Relaxed structures: FePtPdNi

Biaxial strain was applied to FePtPdNi in the (100) plane. Positive strain is tensile. Indices refer to the conventional cell of the ordered crystal (Pmm2). The atoms and the rest of the lattice relaxed, so that the only stress is the imposed one.

FePtPdNi (Pmm2), spin-polarized, relaxed in PBEsol (Quantum ESPRESSO):
{"group": "Pmm2", "cell": {"a": 3.767, "b": 3.773, "c": 11.034}, "sites": [["Fe", "1a", 0, 0, 0.3394], ["Fe", "1a", 0, 0, 0.6642], ["Fe", "1a", 0, 0, 0.9965], ["Ni", "1b", 0, 0.5, 0.5089], ["Ni", "1d", 0.5, 0.5, 0.6654], ["Ni", "1d", 0.5, 0.5, 0.9959], ["Pd", "1c", 0.5, 0, 0.1607], ["Pd", "1c", 0.5, 0, 0.8303], ["Pd", "1d", 0.5, 0.5, 0.339], ["Pt", "1b", 0, 0.5, 0.1594], ["Pt", "1b", 0, 0.5, 0.8307], ["Pt", "1c", 0.5, 0, 0.5095]]}

FePtPdNi (Pmm2), -1.2% biaxial strain in the (100) plane, spin-polarized, relaxed in PBEsol (Quantum ESPRESSO):
{"group": "Pmm2", "cell": {"a": 3.729, "b": 3.821, "c": 10.903}, "sites": [["Fe", "1a", 0, 0, 0.0035], ["Fe", "1a", 0, 0, 0.3364], ["Fe", "1a", 0, 0, 0.66], ["Ni", "1c", 0.5, 0, 0.4915], ["Ni", "1d", 0.5, 0.5, 0.0041], ["Ni", "1d", 0.5, 0.5, 0.334], ["Pd", "1b", 0, 0.5, 0.1695], ["Pd", "1b", 0, 0.5, 0.84], ["Pd", "1d", 0.5, 0.5, 0.6616], ["Pt", "1b", 0, 0.5, 0.4899], ["Pt", "1c", 0.5, 0, 0.1693], ["Pt", "1c", 0.5, 0, 0.8401]]}

FePtPdNi (Pmm2), -2.4% biaxial strain in the (100) plane, spin-polarized, relaxed in PBEsol (Quantum ESPRESSO):
{"group": "Pmm2", "cell": {"a": 3.683, "b": 3.872, "c": 10.77}, "sites": [["Fe", "1a", 0, 0, 0.0035], ["Fe", "1a", 0, 0, 0.3371], ["Fe", "1a", 0, 0, 0.6592], ["Ni", "1c", 0.5, 0, 0.492], ["Ni", "1d", 0.5, 0.5, 0.0042], ["Ni", "1d", 0.5, 0.5, 0.3334], ["Pd", "1b", 0, 0.5, 0.1694], ["Pd", "1b", 0, 0.5, 0.8407], ["Pd", "1d", 0.5, 0.5, 0.6622], ["Pt", "1b", 0, 0.5, 0.4894], ["Pt", "1c", 0.5, 0, 0.1695], ["Pt", "1c", 0.5, 0, 0.8394]]}

FePtPdNi (Pmm2), -3.6% biaxial strain in the (100) plane, spin-polarized, relaxed in PBEsol (Quantum ESPRESSO):
{"group": "Pmm2", "cell": {"a": 3.638, "b": 3.925, "c": 10.638}, "sites": [["Fe", "1a", 0, 0, 0.0034], ["Fe", "1a", 0, 0, 0.3379], ["Fe", "1a", 0, 0, 0.6584], ["Ni", "1c", 0.5, 0, 0.4927], ["Ni", "1d", 0.5, 0.5, 0.0042], ["Ni", "1d", 0.5, 0.5, 0.3328], ["Pd", "1b", 0, 0.5, 0.1692], ["Pd", "1b", 0, 0.5, 0.8414], ["Pd", "1d", 0.5, 0.5, 0.6627], ["Pt", "1b", 0, 0.5, 0.4889], ["Pt", "1c", 0.5, 0, 0.1698], ["Pt", "1c", 0.5, 0, 0.8386]]}

FePtPdNi (Pmm2), -3.6% biaxial strain in the (100) plane, other dimensions held, spin-polarized, relaxed in PBEsol (Quantum ESPRESSO):
{"group": "Pmm2", "cell": {"a": 3.638, "b": 3.767, "c": 10.638}, "sites": [["Fe", "1a", 0, 0, 0.0036], ["Fe", "1a", 0, 0, 0.3368], ["Fe", "1a", 0, 0, 0.6594], ["Ni", "1c", 0.5, 0, 0.4918], ["Ni", "1d", 0.5, 0.5, 0.0042], ["Ni", "1d", 0.5, 0.5, 0.3338], ["Pd", "1b", 0, 0.5, 0.1696], ["Pd", "1b", 0, 0.5, 0.8402], ["Pd", "1d", 0.5, 0.5, 0.6618], ["Pt", "1b", 0, 0.5, 0.4899], ["Pt", "1c", 0.5, 0, 0.1695], ["Pt", "1c", 0.5, 0, 0.8394]]}
